NbW3V4P8 (Pm)

NbW3V4P8 was built from NbW3Mo4P8 (Pm; itself made from MoP by substitution) by replacing Mo by V.

The geometry is from PBEsol (420 eV cutoff) under symmetry constraints. Values from the machine-learned potential MACE-MPA-0 and r2SCAN follow a separate relaxation.

Computing times, on virtual CPUs of a shared Intel Xeon (Granite Rapids) server
Method | k-points | One run
PBEsol | 5×9×2 | 2.7 min on 1 CPU
r2SCAN | 5×9×2 | 2.2 min on 1 CPU
MACE-MPA-0 | n/a | under 1 s on 1 CPU
One run is the wall time to compute the 16-atom cell from scratch, at fixed geometry with those k-points, plus any analysis of its bands, orbitals and charges, which differs between methods.

The density of states is a broadened average over interpolated bands, and can be 20% or more from the value at the Fermi level itself. The formation energy's elemental references include orthorhombic P.

The crystal is monoclinic (Pm). Its primitive cell in POSCAR format:
NbW3V4P8
1.0
-5.4966 0 -0.0005
0 -3.1711 0
0.0012 0 12.6521
P Nb V W
8 1 4 3
Direct
0.6736 0 0.1274
0.6645 0 0.3666
0.6582 0 0.6295
0.6661 0 0.8765
0.1601 0.5 0.1256
0.1693 0.5 0.3661
0.176 0.5 0.6295
0.1659 0.5 0.8789
0.9984 0 0.4986
0.9981 0 0.0012
0.0025 0 0.2475
0.4979 0.5 0.2462
0.4985 0.5 0.7538
0.001 0 0.7526
0.5014 0.5 0.0021
0.5015 0.5 0.4979

Property | Method and value
Formation energy (eV/atom) | PBEsol gives −0.812, MACE-MPA-0 gives −0.654, r2SCAN gives −0.761
Volume per atom (Å³) | PBEsol gives 13.78, MACE-MPA-0 gives 13.99, r2SCAN gives 14.08
Bulk modulus (GPa) | MACE-MPA-0 gives 220
Density of states within 0.4 eV of E_F (states/eV per atom) | PBEsol gives 0.44, r2SCAN gives 0.43

It has no band gap in PBEsol, and the states at the Fermi level are mainly V d and W d.

At 0 K, MACE-MPA-0 finds no imaginary vibration in a supercell of 32 atoms.